Relaxed structures: Mg4S2SeTe

Biaxial strain was applied to Mg4S2SeTe in the (0001) plane. Positive strain is tensile. Indices refer to the conventional cell of the ordered crystal (P3m1). The atoms and the rest of the lattice relaxed, so that the only stress is the imposed one.

Mg4S2SeTe (P3m1), -1.5% biaxial strain in the (0001) plane, relaxed in PBE (VASP):
{"group": "P3m1", "cell": {"a": 4.152, "c": 13.975}, "sites": [["Mg", "1a", 0, 0, 0.2489], ["Mg", "1b", "1/3", "2/3", 0.4784], ["Mg", "1b", "1/3", "2/3", 0.9983], ["Mg", "1c", "2/3", "1/3", 0.7685], ["S", "1b", "1/3", "2/3", 0.3022], ["S", "1b", "1/3", "2/3", 0.8219], ["Se", "1a", 0, 0, 0.0637], ["Te", "1c", "2/3", "1/3", 0.5681]]}

Mg4S2SeTe (P3m1), -3% biaxial strain in the (0001) plane, relaxed in PBE (VASP):
{"group": "P3m1", "cell": {"a": 4.089, "c": 14.131}, "sites": [["Mg", "1a", 0, 0, 0.2479], ["Mg", "1b", "1/3", "2/3", 0.4774], ["Mg", "1b", "1/3", "2/3", 0.9969], ["Mg", "1c", "2/3", "1/3", 0.767], ["S", "1b", "1/3", "2/3", 0.3035], ["S", "1b", "1/3", "2/3", 0.8227], ["Se", "1a", 0, 0, 0.065], ["Te", "1c", "2/3", "1/3", 0.5694]]}

Mg4S2SeTe (P3m1), -4.5% biaxial strain in the (0001) plane, relaxed in PBE (VASP):
{"group": "P3m1", "cell": {"a": 4.026, "c": 14.286}, "sites": [["Mg", "1a", 0, 0, 0.2468], ["Mg", "1b", "1/3", "2/3", 0.4766], ["Mg", "1b", "1/3", "2/3", 0.9956], ["Mg", "1c", "2/3", "1/3", 0.7655], ["S", "1b", "1/3", "2/3", 0.3048], ["S", "1b", "1/3", "2/3", 0.8237], ["Se", "1a", 0, 0, 0.0663], ["Te", "1c", "2/3", "1/3", 0.5707]]}

Mg4S2SeTe (P3m1), -4.5% biaxial strain in the (0001) plane, other dimensions held, relaxed in PBE (VASP):
{"group": "P3m1", "cell": {"a": 4.026, "c": 13.818}, "sites": [["Mg", "1a", 0, 0, 0.2482], ["Mg", "1b", "1/3", "2/3", 0.477], ["Mg", "1b", "1/3", "2/3", 0.997], ["Mg", "1c", "2/3", "1/3", 0.7676], ["S", "1b", "1/3", "2/3", 0.3026], ["S", "1b", "1/3", "2/3", 0.8223], ["Se", "1a", 0, 0, 0.065], ["Te", "1c", "2/3", "1/3", 0.5703]]}
